Crystal record: RhCu4 (I4/mmm)

RhCu4 was derived from RuCu4 (I4mm; itself made from Ru2Al3 by substitution) by replacing Ru by Rh.

How was it computed?
Structure relaxed by r2SCAN in a DFT program. Relaxed separately: PBEsol.

Computing times, on virtual CPUs of a shared Intel Xeon server
Method | k-points | One run
r2SCAN | 15×15×15 | 2.2 min on 2 CPUs
PBEsol | 15×15×15 | 3.3 min on 1 CPU
HSE06 | 12×12×12 | 85 s on 16 CPUs
One run is the wall time to compute the 5-atom cell from scratch, at fixed geometry with those k-points, plus any analysis of its bands, orbitals and charges, which differs between methods.

The plasma energy is the unscreened one, from the bands' slopes on the Fermi surface, which was sampled on a fine grid of its own, and not on the k-mesh. It is not the plasmon's energy, which is shifted by transitions between bands. Among metals that have been measured, Drude fits to optical data mostly come within 10% of such values for simple and noble metals. They are up to about 40% lower for transition metals and their compounds, and lower still for strongly correlated ones. The mean over directions is a root mean square. The resistivity is only the part that phonons cause in a perfect, ordered crystal, by the Boltzmann equation with harmonic phonons and no thermal expansion. In tests, half of 74 compounds measured 1.1 to 2 times r2SCAN's value, or 1.2 to 2.1 times PBEsol's, in part from their defects. A quarter measured more, carbides often several times as much, and a few about a third less than was computed. The mean over directions is the inverse of the mean conductivity, and is near a polycrystal's value.

Where are the atoms?
{"space_group": "I4/mmm (No. 139)", "abc_angstrom": [2.613, 2.613, 17.575], "angles": [90, 90, 90], "sites": [["Cu", "4e", 0, 0, 0.3946], ["Cu", "4e", 0, 0, 0.2019], ["Rh", "2a", 0, 0, 0]]}

What does the calculation predict?
Property | Method and value
Formation energy (eV/atom) | r2SCAN gives 0.047, PBEsol gives 0.055
Volume per atom (Å³) | r2SCAN gives 12.00, PBEsol gives 11.85
Resistivity from phonons at 300 K (mean over directions), in μΩ cm | r2SCAN gives 9.96, PBEsol gives 9.66
Drude plasma energy (mean over directions), in eV | r2SCAN gives 6.07, PBEsol gives 5.97

It has no band gap in r2SCAN, and the states at the Fermi level are mainly Rh d and Cu d. It has none in HSE06 either.

What is known of its stability?
At 0 K, r2SCAN finds no imaginary vibration in a supercell of 625 atoms. In r2SCAN it is unstable against its elements.